Relaxed structures: In2AlP3

One point defect at a time was put into In2AlP3: Al vacancy; P vacancy (next to 2 Al and 2 In). The perfect cell has 24 atoms. Its lattice was held, and the atoms relaxed.

In2AlP3 (C2221), relaxed in r2SCAN+D4:
{"group": "C222_1", "cell": {"a": 5.743, "b": 17.188, "c": 5.739}, "sites": [["Al", "4b", 0, 0.0805, 0.75], ["In", "4b", 0, 0.2478, 0.25], ["In", "4b", 0, 0.418, 0.75], ["P", "4a", 0.2262, 0, 0], ["P", "8c", 0.2391, 0.1618, 0.518]]}

A neutral Al vacancy in In2AlP3 (C2221), 24-atom cell, relaxed in r2SCAN:
23
Lattice="5.7648 0 5.7545 -5.7648 0 5.7545 2.8824 -8.6187 0" pbc="T T T"
Al -0.002 -1.369 1.436
In 2.896 -4.365 1.458
P 1.372 -2.792 2.774
P 1.606 -8.578 2.867
P 4.183 -5.904 3.006
In 5.708 -4.317 4.286
In -2.832 -1.378 4.305
In 2.833 -1.373 4.331
In 0.058 -4.319 4.351
P 1.595 -5.903 5.619
P 7.26 -5.819 5.649
P -1.559 -8.615 5.748
P 4.15 -8.575 5.755
P 4.373 -2.786 5.847
P -1.359 -2.795 5.858
In 0.008 -7.166 7.186
In 5.757 -7.213 7.191
In 2.866 -4.362 7.177
Al 0 -1.361 7.196
P 1.378 -2.786 8.544
P 1.558 -8.613 8.643
P 4.269 -5.816 8.741
Al 2.884 -7.228 10.069

A neutral Al vacancy in In2AlP3 (C2221), 24-atom cell, relaxed in PBEsol:
23
Lattice="5.738 0 5.7356 -5.738 0 5.7356 2.869 -8.5917 0" pbc="T T T"
In 2.89 -4.37 1.467
Al -0.011 -1.342 1.454
P 1.368 -2.789 2.77
P 1.655 -8.493 2.932
P 4.112 -5.926 3.057
In 0.082 -4.335 4.339
In 5.665 -4.294 4.264
In -2.804 -1.38 4.28
In 2.796 -1.346 4.323
P 1.659 -5.944 5.552
P 7.209 -5.802 5.639
P -1.536 -8.587 5.735
P 4.057 -8.477 5.669
P -1.345 -2.814 5.834
P 4.34 -2.755 5.831
In 2.854 -4.36 7.139
Al 0.001 -1.343 7.149
In 5.73 -7.241 7.168
In 0.008 -7.105 7.166
P 1.374 -2.778 8.501
P 1.539 -8.582 8.61
P 4.261 -5.807 8.703
Al 2.869 -7.205 10.038

A neutral Al vacancy in In2AlP3 (C2221), 24-atom cell, relaxed in r2SCAN+D4:
23
Lattice="5.7435 0 5.7388 -5.7435 0 5.7388 2.8717 -8.5938 0" pbc="T T T"
Al -0.003 -1.358 1.437
In 2.886 -4.358 1.456
P 1.367 -2.785 2.766
P 1.616 -8.537 2.876
P 4.153 -5.901 3.012
In 0.066 -4.315 4.34
In 5.68 -4.302 4.274
In -2.815 -1.375 4.292
In 2.814 -1.362 4.321
P 1.609 -5.903 5.59
P 7.229 -5.804 5.633
P -1.55 -8.59 5.733
P 4.113 -8.531 5.724
P -1.35 -2.795 5.843
P 4.353 -2.77 5.833
In 5.735 -7.203 7.172
In 0.009 -7.137 7.166
In 2.856 -4.353 7.154
Al 0 -1.353 7.172
P 1.374 -2.777 8.517
P 1.55 -8.588 8.618
P 4.255 -5.801 8.717
Al 2.872 -7.208 10.041

A neutral P vacancy (next to 2 Al and 2 In) in In2AlP3 (C2221), 24-atom cell, relaxed in r2SCAN:
23
Lattice="5.7648 0 5.7545 -5.7648 0 5.7545 2.8824 -8.6187 0" pbc="T T T"
Al -0.033 -1.442 1.422
In 2.929 -4.377 1.516
P 1.385 -2.798 2.805
P 4.395 -5.977 2.892
P -1.3 -0.007 2.878
In 2.935 -1.157 4.134
In -2.954 -1.411 4.235
Al 2.894 -7.169 4.298
In 0.024 -4.323 4.346
In 5.686 -4.27 4.263
P 4.158 -8.58 5.728
P 1.447 -5.931 5.725
P 7.203 -5.778 5.704
P -1.466 -2.82 5.777
P 4.311 -2.721 5.761
P -4.402 -0.032 5.833
Al -0.126 -1.328 7.006
In 2.768 -4.263 7.114
In 5.73 -7.245 7.226
In 0.411 -7.736 7.456
P 1.215 -2.695 8.462
P 4.183 -5.797 8.7
Al 3.156 -6.949 10.44

A neutral P vacancy (next to 2 Al and 2 In) in In2AlP3 (C2221), 24-atom cell, relaxed in PBEsol:
23
Lattice="5.738 0 5.7356 -5.738 0 5.7356 2.869 -8.5917 0" pbc="T T T"
Al -0.026 -1.445 1.421
In 2.921 -4.372 1.505
P 1.395 -2.792 2.807
P 4.392 -5.969 2.868
P -1.296 -0.009 2.871
In 2.939 -1.151 4.12
In 5.659 -4.257 4.244
In -2.944 -1.411 4.221
Al 2.886 -7.145 4.282
In 0.021 -4.309 4.336
P 4.147 -8.56 5.707
P 1.435 -5.917 5.712
P 7.157 -5.755 5.691
P 4.29 -2.714 5.735
P -1.463 -2.81 5.759
P -4.367 -0.03 5.825
Al -0.156 -1.296 7.005
In 2.748 -4.243 7.087
In 5.698 -7.221 7.206
In 0.421 -7.708 7.431
P 1.202 -2.681 8.432
P 4.16 -5.768 8.665
Al 3.118 -6.946 10.388

A neutral P vacancy (next to 2 Al and 2 In) in In2AlP3 (C2221), 24-atom cell, relaxed in r2SCAN+D4:
23
Lattice="5.7435 0 5.7388 -5.7435 0 5.7388 2.8717 -8.5938 0" pbc="T T T"
Al -0.029 -1.439 1.421
In 2.922 -4.369 1.511
P 1.387 -2.79 2.801
P 4.388 -5.967 2.879
P -1.296 -0.007 2.87
In 2.934 -1.151 4.123
In -2.946 -1.409 4.222
Al 2.886 -7.149 4.283
In 0.023 -4.31 4.334
In 5.664 -4.258 4.25
P 4.143 -8.559 5.71
P 1.441 -5.917 5.709
P 7.173 -5.761 5.69
P 4.296 -2.713 5.746
P -1.463 -2.812 5.761
P -4.381 -0.03 5.821
Al -0.142 -1.31 6.992
In 2.751 -4.247 7.094
In 5.704 -7.224 7.207
In 0.424 -7.72 7.437
P 1.201 -2.681 8.436
P 4.162 -5.778 8.675
Al 3.139 -6.933 10.41
